Relaxed structures: VO2

Hydrostatic pressure was applied to VO2. The atoms and the lattice relaxed at each pressure.

VO2 (P42/mnm), relaxed in r2SCAN (VASP):
{"group": "P4_2/mnm", "cell": {"a": 4.569, "c": 2.773}, "sites": [["O", "4g", 0.2017, 0.7983, 0], ["V", "2b", 0, 0, 0.5]]}

VO2 (P42/mnm), at 2.5 GPa, relaxed in r2SCAN (VASP):
{"group": "P4_2/mnm", "cell": {"a": 4.554, "c": 2.765}, "sites": [["O", "4g", 0.2021, 0.7979, 0], ["V", "2b", 0, 0, 0.5]]}

VO2 (P42/mnm), at 2.5 GPa, relaxed in LDA (VASP):
{"group": "P4_2/mnm", "cell": {"a": 4.521, "c": 2.715}, "sites": [["O", "4g", 0.2035, 0.7965, 0], ["V", "2b", 0, 0, 0.5]]}

VO2 (P42/mnm), at 5 GPa, relaxed in r2SCAN (VASP):
{"group": "P4_2/mnm", "cell": {"a": 4.541, "c": 2.757}, "sites": [["O", "4g", 0.2025, 0.7975, 0], ["V", "2b", 0, 0, 0.5]]}

VO2 (P42/mnm), at 5 GPa, relaxed in LDA (VASP):
{"group": "P4_2/mnm", "cell": {"a": 4.508, "c": 2.707}, "sites": [["O", "4g", 0.2038, 0.7962, 0], ["V", "2b", 0, 0, 0.5]]}

VO2 (P42/mnm), at 10 GPa, relaxed in r2SCAN (VASP):
{"group": "P4_2/mnm", "cell": {"a": 4.515, "c": 2.741}, "sites": [["O", "4g", 0.2032, 0.7968, 0], ["V", "2b", 0, 0, 0.5]]}

VO2 (P42/mnm), at 10 GPa, relaxed in LDA (VASP):
{"group": "P4_2/mnm", "cell": {"a": 4.484, "c": 2.693}, "sites": [["O", "4g", 0.2043, 0.7957, 0], ["V", "2b", 0, 0, 0.5]]}
